SiTe3 (P4/mmm)

This crystal was modelled from SnTe3 (P4/mmm) by replacing Sn by Si.

VASP relaxed the cell in r2SCAN, with PBE PAW potentials (Si, Te), a 500 eV cutoff, Gaussian smearing of 0.1 eV. That geometry also served for the hybrid HSE06 (VASP). A copy was also relaxed with PBEsol (VASP).

Computing times, on virtual CPUs of a shared Intel Xeon server
Method | k-points | One run
r2SCAN (VASP) | 9×9×6 | 2 min on 1 CPU
PBEsol (VASP) | 9×9×6 | 50 s on 1 CPU
r2SCAN+SOC (VASP) | 9×9×6 | 4.5 min on 2 CPUs
revTPSS (VASP) | 9×9×6 | 2.5 min on 1 CPU
SCAN+rVV10 (VASP) | 9×9×6 | 4.1 min on 1 CPU
HSE06 (VASP) | 8×8×6 | 4.9 min on 16 CPUs
HSE12s (VASP) | 5×5×3 | 3 min on 4 CPUs
RPA@r2SCAN (VASP) | n/a | 40 min on 16 CPUs
One run is the wall time to compute the 4-atom cell from scratch, at fixed geometry with those k-points, plus any analysis of its bands, orbitals and charges, which differs between methods. HSE06 (VASP) takes its exact exchange from every second k-point along each axis. The RPA's time for a cell covers about twenty starts of its program, on the primitive cell and several k-meshes, which count as one run.

A machine-learned potential finds that this structure, once disturbed, distorts and gains at least 54 meV per atom. HSE06 tends to make a metal's bands too wide and its moments too large, so a GGA is often nearer to measurement. The density of states is a broadened average over interpolated bands, and can be 20% or more from the value at the Fermi level itself.

Tetragonal, P4/mmm (No. 123), with a = 4.346 Å, c = 6.158 Å
Si 1a (0, 0, 0)
Te 1b (0, 0, 1/2), 1c (1/2, 1/2, 0), 1d (1/2, 1/2, 1/2)

At 0 K, PBEsol finds it unstable, with imaginary vibration at the zone centre (down to 140i cm⁻¹). In r2SCAN it is unstable against its elements. The RPA's numerical error is about 5 meV per atom in a crystal with a clear gap and 15 in one without, or at times three times that, so it doesn't resolve smaller differences. In RPA@r2SCAN (VASP), at the r2SCAN geometry, this crystal's formation energy from the elements is 0.279 eV/atom.

Property | Method and value
Formation energy (eV/atom) | r2SCAN gives 0.286, PBEsol gives 0.190
Volume per atom (Å³) | r2SCAN gives 29.08, PBEsol gives 28.08
Bulk modulus (GPa) | r2SCAN gives 54, PBEsol gives 58
Density of states at E_F (states/eV per atom) | r2SCAN gives 0.45, HSE06 gives 0.34, PBEsol gives 0.48
Shear modulus (GPa) | r2SCAN gives 19, PBEsol gives 15
Highest phonon at Γ (cm⁻¹) | PBEsol gives 173

It has no band gap in r2SCAN, and the states at the Fermi level are mainly Te p. It has none in HSE06 either. With 11×11×8 k-points in place of 9×9×6, r2SCAN gives a density of states at E_F of 0.36 states/eV per atom. The machine-learned potential MACE-MPA-0 disagrees on the highest TO phonon at Γ, giving 116 cm⁻¹.